Relaxed structures: MnPd3Ni12

In MnPd3Ni12, every Pd atom was replaced by Fe or Pt. Each began in the structure of MnPd3Ni12, and the atoms and the lattice relaxed within its symmetry.

MnPd3Ni12 (P4/mmm), spin-polarized, relaxed in r2SCAN:
{"group": "P4/mmm", "cell": {"a": 3.59, "c": 14.417}, "sites": [["Mn", "1a", 0, 0, 0], ["Ni", "1c", 0.5, 0.5, 0], ["Ni", "1d", 0.5, 0.5, 0.5], ["Ni", "2h", 0.5, 0.5, 0.2466], ["Ni", "4i", 0, 0.5, 0.1216], ["Ni", "4i", 0, 0.5, 0.3739], ["Pd", "1b", 0, 0, 0.5], ["Pd", "2g", 0, 0, 0.2493]]}

MnPd3Ni12 (P4/mmm), spin-polarized, relaxed in r2SCAN+rVV10:
{"group": "P4/mmm", "cell": {"a": 3.576, "c": 14.366}, "sites": [["Mn", "1a", 0, 0, 0], ["Ni", "1c", 0.5, 0.5, 0], ["Ni", "1d", 0.5, 0.5, 0.5], ["Ni", "2h", 0.5, 0.5, 0.2466], ["Ni", "4i", 0, 0.5, 0.1216], ["Ni", "4i", 0, 0.5, 0.3739], ["Pd", "1b", 0, 0, 0.5], ["Pd", "2g", 0, 0, 0.2493]]}

MnPd3Ni12 (P4/mmm), spin-polarized, relaxed in HSE06:
{"group": "P4/mmm", "cell": {"a": 3.657, "c": 14.826}, "sites": [["Mn", "1a", 0, 0, 0], ["Ni", "1c", 0.5, 0.5, 0], ["Ni", "1d", 0.5, 0.5, 0.5], ["Ni", "2h", 0.5, 0.5, 0.2454], ["Ni", "4i", 0, 0.5, 0.1221], ["Ni", "4i", 0, 0.5, 0.3729], ["Pd", "1b", 0, 0, 0.5], ["Pd", "2g", 0, 0, 0.247]]}

MnPd3Ni12 (P4/mmm), spin-polarized, relaxed in HISS:
{"group": "P4/mmm", "cell": {"a": 3.673, "c": 15.259}, "sites": [["Mn", "1a", 0, 0, 0], ["Ni", "1c", 0.5, 0.5, 0], ["Ni", "1d", 0.5, 0.5, 0.5], ["Ni", "2h", 0.5, 0.5, 0.2528], ["Ni", "4i", 0, 0.5, 0.1234], ["Ni", "4i", 0, 0.5, 0.3747], ["Pd", "1b", 0, 0, 0.5], ["Pd", "2g", 0, 0, 0.2476]]}

MnFe3Ni12 (P4/mmm), spin-polarized, relaxed in r2SCAN:
{"group": "P4/mmm", "cell": {"a": 3.522, "c": 14.1}, "sites": [["Fe", "1b", 0, 0, 0.5], ["Fe", "2g", 0, 0, 0.2503], ["Mn", "1a", 0, 0, 0], ["Ni", "1c", 0.5, 0.5, 0], ["Ni", "1d", 0.5, 0.5, 0.5], ["Ni", "2h", 0.5, 0.5, 0.252], ["Ni", "4i", 0, 0.5, 0.1283], ["Ni", "4i", 0, 0.5, 0.3758]]}

MnFe3Ni12 (P4/mmm), spin-polarized, relaxed in r2SCAN+rVV10:
{"group": "P4/mmm", "cell": {"a": 3.511, "c": 14.045}, "sites": [["Fe", "1b", 0, 0, 0.5], ["Fe", "2g", 0, 0, 0.2503], ["Mn", "1a", 0, 0, 0], ["Ni", "1c", 0.5, 0.5, 0], ["Ni", "1d", 0.5, 0.5, 0.5], ["Ni", "2h", 0.5, 0.5, 0.2519], ["Ni", "4i", 0, 0.5, 0.1282], ["Ni", "4i", 0, 0.5, 0.3757]]}

MnFe3Ni12 (P4/mmm), spin-polarized, relaxed in HSE06:
{"group": "P4/mmm", "cell": {"a": 3.566, "c": 14.212}, "sites": [["Fe", "1b", 0, 0, 0.5], ["Fe", "2g", 0, 0, 0.2495], ["Mn", "1a", 0, 0, 0], ["Ni", "1c", 0.5, 0.5, 0], ["Ni", "1d", 0.5, 0.5, 0.5], ["Ni", "2h", 0.5, 0.5, 0.2529], ["Ni", "4i", 0, 0.5, 0.1286], ["Ni", "4i", 0, 0.5, 0.3759]]}

MnFe3Ni12 (P4/mmm), spin-polarized, relaxed in HISS:
{"group": "P4/mmm", "cell": {"a": 3.562, "c": 14.198}, "sites": [["Fe", "1b", 0, 0, 0.5], ["Fe", "2g", 0, 0, 0.2499], ["Mn", "1a", 0, 0, 0], ["Ni", "1c", 0.5, 0.5, 0], ["Ni", "1d", 0.5, 0.5, 0.5], ["Ni", "2h", 0.5, 0.5, 0.2532], ["Ni", "4i", 0, 0.5, 0.1289], ["Ni", "4i", 0, 0.5, 0.3761]]}

MnPt3Ni12 (P4/mmm), spin-polarized, relaxed in r2SCAN:
{"group": "P4/mmm", "cell": {"a": 3.608, "c": 14.421}, "sites": [["Mn", "1a", 0, 0, 0], ["Ni", "1c", 0.5, 0.5, 0], ["Ni", "1d", 0.5, 0.5, 0.5], ["Ni", "2h", 0.5, 0.5, 0.2467], ["Ni", "4i", 0, 0.5, 0.1215], ["Ni", "4i", 0, 0.5, 0.3735], ["Pt", "1b", 0, 0, 0.5], ["Pt", "2g", 0, 0, 0.2486]]}

MnPt3Ni12 (P4/mmm), spin-polarized, relaxed in r2SCAN+rVV10:
{"group": "P4/mmm", "cell": {"a": 3.594, "c": 14.368}, "sites": [["Mn", "1a", 0, 0, 0], ["Ni", "1c", 0.5, 0.5, 0], ["Ni", "1d", 0.5, 0.5, 0.5], ["Ni", "2h", 0.5, 0.5, 0.2467], ["Ni", "4i", 0, 0.5, 0.1214], ["Ni", "4i", 0, 0.5, 0.3735], ["Pt", "1b", 0, 0, 0.5], ["Pt", "2g", 0, 0, 0.2485]]}

MnPt3Ni12 (P4/mmm), spin-polarized, relaxed in HSE06:
{"group": "P4/mmm", "cell": {"a": 3.669, "c": 14.694}, "sites": [["Mn", "1a", 0, 0, 0], ["Ni", "1c", 0.5, 0.5, 0], ["Ni", "1d", 0.5, 0.5, 0.5], ["Ni", "2h", 0.5, 0.5, 0.2453], ["Ni", "4i", 0, 0.5, 0.1224], ["Ni", "4i", 0, 0.5, 0.3727], ["Pt", "1b", 0, 0, 0.5], ["Pt", "2g", 0, 0, 0.2474]]}

MnPt3Ni12 (P4/mmm), spin-polarized, relaxed in HISS:
{"group": "P4/mmm", "cell": {"a": 3.68, "c": 15.113}, "sites": [["Mn", "1a", 0, 0, 0], ["Ni", "1c", 0.5, 0.5, 0], ["Ni", "1d", 0.5, 0.5, 0.5], ["Ni", "2h", 0.5, 0.5, 0.2536], ["Ni", "4i", 0, 0.5, 0.1242], ["Ni", "4i", 0, 0.5, 0.3747], ["Pt", "1b", 0, 0, 0.5], ["Pt", "2g", 0, 0, 0.248]]}

MnFe3Ni12 (P4/mmm), held on the lattice of MnPd3Ni12, spin-polarized, relaxed in r2SCAN:
{"group": "P4/mmm", "cell": {"a": 3.59, "c": 14.418}, "sites": [["Fe", "1b", 0, 0, 0.5], ["Fe", "2g", 0, 0, 0.2503], ["Mn", "1a", 0, 0, 0], ["Ni", "1c", 0.5, 0.5, 0], ["Ni", "1d", 0.5, 0.5, 0.5], ["Ni", "2h", 0.5, 0.5, 0.2524], ["Ni", "4i", 0, 0.5, 0.1289], ["Ni", "4i", 0, 0.5, 0.376]]}

MnFe3Ni12 (P4/mmm), held on the lattice of MnPd3Ni12, spin-polarized, relaxed in PBEsol:
{"group": "P4/mmm", "cell": {"a": 3.567, "c": 14.282}, "sites": [["Fe", "1b", 0, 0, 0.5], ["Fe", "2g", 0, 0, 0.2503], ["Mn", "1a", 0, 0, 0], ["Ni", "1c", 0.5, 0.5, 0], ["Ni", "1d", 0.5, 0.5, 0.5], ["Ni", "2h", 0.5, 0.5, 0.2516], ["Ni", "4i", 0, 0.5, 0.1281], ["Ni", "4i", 0, 0.5, 0.3757]]}

MnFe3Ni12 (P4/mmm), held on the lattice of MnPd3Ni12, spin-polarized, relaxed in r2SCAN+rVV10:
{"group": "P4/mmm", "cell": {"a": 3.575, "c": 14.368}, "sites": [["Fe", "1b", 0, 0, 0.5], ["Fe", "2g", 0, 0, 0.2503], ["Mn", "1a", 0, 0, 0], ["Ni", "1c", 0.5, 0.5, 0], ["Ni", "1d", 0.5, 0.5, 0.5], ["Ni", "2h", 0.5, 0.5, 0.2524], ["Ni", "4i", 0, 0.5, 0.1288], ["Ni", "4i", 0, 0.5, 0.3759]]}

MnFe3Ni12 (P4/mmm), held on the lattice of MnPd3Ni12, spin-polarized, relaxed in HSE06:
{"group": "P4/mmm", "cell": {"a": 3.657, "c": 14.822}, "sites": [["Fe", "1b", 0, 0, 0.5], ["Fe", "2g", 0, 0, 0.2498], ["Mn", "1a", 0, 0, 0], ["Ni", "1c", 0.5, 0.5, 0], ["Ni", "1d", 0.5, 0.5, 0.5], ["Ni", "2h", 0.5, 0.5, 0.2538], ["Ni", "4i", 0, 0.5, 0.1295], ["Ni", "4i", 0, 0.5, 0.3763]]}

MnFe3Ni12 (P4/mmm), held on the lattice of MnPd3Ni12, spin-polarized, relaxed in HISS:
{"group": "P4/mmm", "cell": {"a": 3.673, "c": 15.258}, "sites": [["Fe", "1b", 0, 0, 0.5], ["Fe", "2g", 0, 0, 0.259], ["Mn", "1a", 0, 0, 0], ["Ni", "1c", 0.5, 0.5, 0], ["Ni", "1d", 0.5, 0.5, 0.5], ["Ni", "2h", 0.5, 0.5, 0.2688], ["Ni", "4i", 0, 0.5, 0.1325], ["Ni", "4i", 0, 0.5, 0.3842]]}
